Relaxed structures: InGa3PAs3

One point defect at a time was put into InGa3PAs3: As-on-P antisite; Ga vacancy (site 2 of 3); P-on-Ga antisite (site 2 of 3). The perfect cell has 32 atoms. Its lattice was held, and the atoms relaxed.

InGa3PAs3 (R3m), relaxed in r2SCAN:
{"group": "R3m", "cell": {"a": 4.044, "c": 39.825}, "sites": [["As", "3a", 0, 0, 0.4373], ["As", "3a", 0, 0, 0.6888], ["As", "3a", 0, 0, 0.9408], ["Ga", "3a", 0, 0, 0.002], ["Ga", "3a", 0, 0, 0.499], ["Ga", "3a", 0, 0, 0.7504], ["In", "3a", 0, 0, 0.2479], ["P", "3a", 0, 0, 0.1837]]}

InGa3PAs3 (R3m), relaxed in PBEsol:
{"group": "R3m", "cell": {"a": 4.035, "c": 39.726}, "sites": [["As", "3a", 0, 0, 0.4374], ["As", "3a", 0, 0, 0.6888], ["As", "3a", 0, 0, 0.9407], ["Ga", "3a", 0, 0, 0.002], ["Ga", "3a", 0, 0, 0.4992], ["Ga", "3a", 0, 0, 0.7505], ["In", "3a", 0, 0, 0.2477], ["P", "3a", 0, 0, 0.1837]]}

InGa3PAs3 (R3m), relaxed in r2SCAN+rVV10:
{"group": "R3m", "cell": {"a": 4.028, "c": 39.689}, "sites": [["As", "3a", 0, 0, 0.0591], ["As", "3a", 0, 0, 0.3112], ["As", "3a", 0, 0, 0.5627], ["Ga", "3a", 0, 0, 0.2495], ["Ga", "3a", 0, 0, 0.501], ["Ga", "3a", 0, 0, 0.9979], ["In", "3a", 0, 0, 0.7522], ["P", "3a", 0, 0, 0.8163]]}

A neutral As-on-P antisite in InGa3PAs3 (R3m), 32-atom cell, relaxed in r2SCAN:
{"group": "R3m", "cell": {"a": 8.087, "c": 39.825}, "sites": [["As", "3a", 0, 0, 0.0591], ["As", "3a", 0, 0, 0.3112], ["As", "3a", 0, 0, 0.5628], ["As", "3a", 0, 0, 0.8161], ["As", "9b", 0, 0.5, 0.3112], ["As", "9b", 0.0021, 0.5011, 0.0589], ["As", "9b", 0.1672, 0.3344, 0.8963], ["Ga", "3a", 0, 0, 0.25], ["Ga", "3a", 0, 0, 0.5013], ["Ga", "3a", 0, 0, 0.9979], ["Ga", "9b", 0.0006, 0.5003, 0.9978], ["Ga", "9b", 0.1668, 0.3335, 0.5829], ["Ga", "9b", 0.1699, 0.3398, 0.8348], ["In", "3a", 0, 0, 0.7505], ["In", "9b", 0.0005, 0.5003, 0.7522], ["P", "9b", 0.0001, 0.5001, 0.8163]]}

A neutral As-on-P antisite in InGa3PAs3 (R3m), 32-atom cell, relaxed in PBEsol:
{"group": "R3m", "cell": {"a": 8.07, "c": 39.726}, "sites": [["As", "3a", 0, 0, 0.0592], ["As", "3a", 0, 0, 0.3112], ["As", "3a", 0, 0, 0.5628], ["As", "3a", 0, 0, 0.816], ["As", "9b", 0.0001, 0.5, 0.3112], ["As", "9b", 0.0026, 0.5013, 0.059], ["As", "9b", 0.1672, 0.3343, 0.8962], ["Ga", "3a", 0, 0, 0.2499], ["Ga", "3a", 0, 0, 0.5011], ["Ga", "3a", 0, 0, 0.9979], ["Ga", "9b", 0.0008, 0.5004, 0.9978], ["Ga", "9b", 0.1668, 0.3335, 0.5829], ["Ga", "9b", 0.1699, 0.3398, 0.8346], ["In", "3a", 0, 0, 0.7504], ["In", "9b", 0.0007, 0.5003, 0.7524], ["P", "9b", 0, 0.5, 0.8164]]}

A neutral As-on-P antisite in InGa3PAs3 (R3m), 32-atom cell, relaxed in r2SCAN+rVV10:
{"group": "R3m", "cell": {"a": 8.056, "c": 39.689}, "sites": [["As", "3a", 0, 0, 0.1839], ["As", "3a", 0, 0, 0.4371], ["As", "3a", 0, 0, 0.6888], ["As", "3a", 0, 0, 0.9409], ["As", "9b", 0.001, 0.5005, 0.437], ["As", "9b", 0.1667, 0.3334, 0.0222], ["As", "9b", 0.1678, 0.3356, 0.2745], ["Ga", "3a", 0, 0, 0.0021], ["Ga", "3a", 0, 0, 0.4987], ["Ga", "3a", 0, 0, 0.75], ["Ga", "9b", 0.0002, 0.5001, 0.7504], ["Ga", "9b", 0.0063, 0.5032, 0.4986], ["Ga", "9b", 0.167, 0.334, 0.3356], ["In", "3a", 0, 0, 0.2496], ["In", "9b", 0.1669, 0.3339, 0.5811], ["P", "9b", 0.1667, 0.3334, 0.5169]]}

A neutral Ga vacancy (site 2 of 3) in InGa3PAs3 (R3m), 32-atom cell, relaxed in r2SCAN:
{"group": "R3m", "cell": {"a": 8.087, "c": 39.825}, "sites": [["As", "3a", 0, 0, 0.0562], ["As", "3a", 0, 0, 0.5585], ["As", "3a", 0, 0, 0.811], ["As", "9b", 0.0012, 0.5006, 0.5595], ["As", "9b", 0.0013, 0.5006, 0.0628], ["As", "9b", 0.0024, 0.5012, 0.8104], ["Ga", "3a", 0, 0, 0.4968], ["Ga", "3a", 0, 0, 0.7489], ["Ga", "9b", 0.0099, 0.505, 0.7479], ["Ga", "9b", 0.1667, 0.3333, 0.8313], ["Ga", "9b", 0.1694, 0.3389, 0.3342], ["In", "3a", 0, 0, 0.2536], ["In", "9b", 0.0011, 0.5006, 0.255], ["P", "3a", 0, 0, 0.3174], ["P", "9b", 0.0023, 0.5011, 0.3178]]}

A neutral Ga vacancy (site 2 of 3) in InGa3PAs3 (R3m), 32-atom cell, relaxed in PBEsol:
{"group": "R3m", "cell": {"a": 8.07, "c": 39.726}, "sites": [["As", "3a", 0, 0, 0.0528], ["As", "3a", 0, 0, 0.5589], ["As", "3a", 0, 0, 0.811], ["As", "9b", 0.0016, 0.5008, 0.0626], ["As", "9b", 0.0018, 0.5009, 0.5598], ["As", "9b", 0.0031, 0.5016, 0.81], ["Ga", "3a", 0, 0, 0.4966], ["Ga", "3a", 0, 0, 0.7487], ["Ga", "9b", 0.0132, 0.5066, 0.7472], ["Ga", "9b", 0.1667, 0.3335, 0.8314], ["Ga", "9b", 0.1706, 0.3412, 0.3338], ["In", "3a", 0, 0, 0.2541], ["In", "9b", 0.0008, 0.5004, 0.2559], ["P", "3a", 0, 0, 0.3177], ["P", "9b", 0.1699, 0.3399, 0.6522]]}

A neutral Ga vacancy (site 2 of 3) in InGa3PAs3 (R3m), 32-atom cell, relaxed in r2SCAN+rVV10:
{"group": "R3m", "cell": {"a": 8.056, "c": 39.689}, "sites": [["As", "3a", 0, 0, 0.189], ["As", "3a", 0, 0, 0.4414], ["As", "3a", 0, 0, 0.9447], ["As", "9b", 0.1673, 0.3347, 0.2705], ["As", "9b", 0.1674, 0.3347, 0.7738], ["As", "9b", 0.168, 0.336, 0.5231], ["Ga", "3a", 0, 0, 0.2511], ["Ga", "3a", 0, 0, 0.5033], ["Ga", "9b", 0.0001, 0.5, 0.502], ["Ga", "9b", 0.0062, 0.5031, 0.9992], ["Ga", "9b", 0.172, 0.344, 0.5857], ["In", "3a", 0, 0, 0.7462], ["In", "9b", 0.167, 0.3341, 0.078], ["P", "3a", 0, 0, 0.6825], ["P", "9b", 0.0017, 0.5009, 0.6818]]}

A neutral P-on-Ga antisite (site 2 of 3) in InGa3PAs3 (R3m), 32-atom cell, relaxed in r2SCAN:
{"group": "R3m", "cell": {"a": 8.087, "c": 39.825}, "sites": [["As", "3a", 0, 0, 0.0598], ["As", "3a", 0, 0, 0.5588], ["As", "3a", 0, 0, 0.8117], ["As", "9b", 0.0027, 0.5013, 0.8107], ["As", "9b", 0.1667, 0.3333, 0.893], ["As", "9b", 0.1673, 0.3347, 0.3961], ["Ga", "3a", 0, 0, 0.4971], ["Ga", "3a", 0, 0, 0.7502], ["Ga", "9b", 0.1668, 0.3335, 0.3346], ["Ga", "9b", 0.1668, 0.3335, 0.8316], ["Ga", "9b", 0.1675, 0.335, 0.0821], ["In", "3a", 0, 0, 0.2527], ["In", "9b", 0.0008, 0.5004, 0.2527], ["P", "3a", 0, 0, 0.3168], ["P", "3a", 0, 0, 0.9989], ["P", "9b", 0.0059, 0.5029, 0.3171]]}

A neutral P-on-Ga antisite (site 2 of 3) in InGa3PAs3 (R3m), 32-atom cell, relaxed in PBEsol:
{"group": "R3m", "cell": {"a": 8.07, "c": 39.726}, "sites": [["As", "3a", 0, 0, 0.0596], ["As", "3a", 0, 0, 0.5593], ["As", "3a", 0, 0, 0.8117], ["As", "9b", 0.0028, 0.5014, 0.8106], ["As", "9b", 0.1667, 0.3334, 0.893], ["As", "9b", 0.1674, 0.3349, 0.396], ["Ga", "3a", 0, 0, 0.4972], ["Ga", "3a", 0, 0, 0.7501], ["Ga", "9b", 0.0008, 0.5004, 0.0011], ["Ga", "9b", 0.1668, 0.3335, 0.8315], ["Ga", "9b", 0.1677, 0.3354, 0.0819], ["In", "3a", 0, 0, 0.2528], ["In", "9b", 0.1668, 0.3335, 0.5863], ["P", "3a", 0, 0, 0.3168], ["P", "3a", 0, 0, 0.9989], ["P", "9b", 0.0011, 0.5006, 0.3175]]}

A neutral P-on-Ga antisite (site 2 of 3) in InGa3PAs3 (R3m), 32-atom cell, relaxed in r2SCAN+rVV10:
{"group": "R3m", "cell": {"a": 8.056, "c": 39.689}, "sites": [["As", "3a", 0, 0, 0.1883], ["As", "3a", 0, 0, 0.4413], ["As", "3a", 0, 0, 0.9402], ["As", "9b", 0.0013, 0.5006, 0.9372], ["As", "9b", 0.1667, 0.3334, 0.7737], ["As", "9b", 0.168, 0.3361, 0.5227], ["Ga", "3a", 0, 0, 0.2498], ["Ga", "3a", 0, 0, 0.503], ["Ga", "9b", 0.0001, 0.5001, 0.9987], ["Ga", "9b", 0.0001, 0.5001, 0.5017], ["Ga", "9b", 0.0015, 0.5007, 0.2512], ["In", "3a", 0, 0, 0.7473], ["In", "9b", 0.1671, 0.3343, 0.0806], ["P", "3a", 0, 0, 0.0011], ["P", "3a", 0, 0, 0.6832], ["P", "9b", 0.1697, 0.3394, 0.0161]]}
